Monoclinic Sn2SiGe4C from first principles

Sn2SiGe4C was derived from Sn2Si5C (Cmm2; itself made from Si by substitution) by replacing 80% of the Si by Ge in an ordered pattern.

Method
Structure relaxed by r2SCAN in our DFT code. Relaxed separately: PBEsol (our DFT code).

Computing times, on virtual CPUs of a shared AMD EPYC server
Method | k-points | One run
r2SCAN (our DFT code) | 7×7×7 | 2.7 min on 1 CPU
PBEsol (our DFT code) | 7×7×7 | 1.7 min on 1 CPU
MS2 (VASP) | 7×7×7 | not given
HSE06 (VASP) | 6×6×6 | not given
One run is the wall time to compute the 8-atom cell from scratch, at fixed geometry with those k-points, plus any analysis of its bands, orbitals and charges, which differs between methods. HSE06 (VASP) takes its exact exchange from every second k-point along each axis.

The formation energy's elemental references include diamond-cubic C. The hardness isn't simulated, but is estimated as 0.151 times the shear modulus, by Teter's empirical rule. In tests on known covalent crystals, that was typically within 20% of the measured hardness, and at times 50% off. It leaves out the hardening of real samples by alloying, dopants and other defects.

Structure
The crystal is monoclinic (Cm). Its primitive cell in POSCAR format:
Sn2SiGe4C
1.0
3.9714 -3.9016 0.0147
3.9714 3.9016 -0.0147
0 -0.0215 5.6323
C Ge Si Sn
1 4 1 2
Direct
0.496 0.504 0.5236
0.0074 0.9926 0.5255
0.491 0.9955 0.9729
0.7252 0.2748 0.7324
0.0045 0.509 0.9729
0.2833 0.7167 0.7216
0.2667 0.274 0.2755
0.726 0.7333 0.2755

Properties
Property | Method and value
Formation energy (eV/atom) | r2SCAN gives 0.345, PBEsol gives 0.335
Volume per atom (Å³) | r2SCAN gives 21.82, PBEsol gives 21.66
Bulk modulus (GPa) | PBEsol gives 73
Vickers hardness estimate (GPa) | PBEsol gives 5.5

It has no band gap in r2SCAN, and the states at the Fermi level are mainly Ge p and Sn p. It has none in HSE06 either.

Stability
At 0 K, r2SCAN finds no imaginary vibration at the zone centre. In r2SCAN it is unstable against its elements.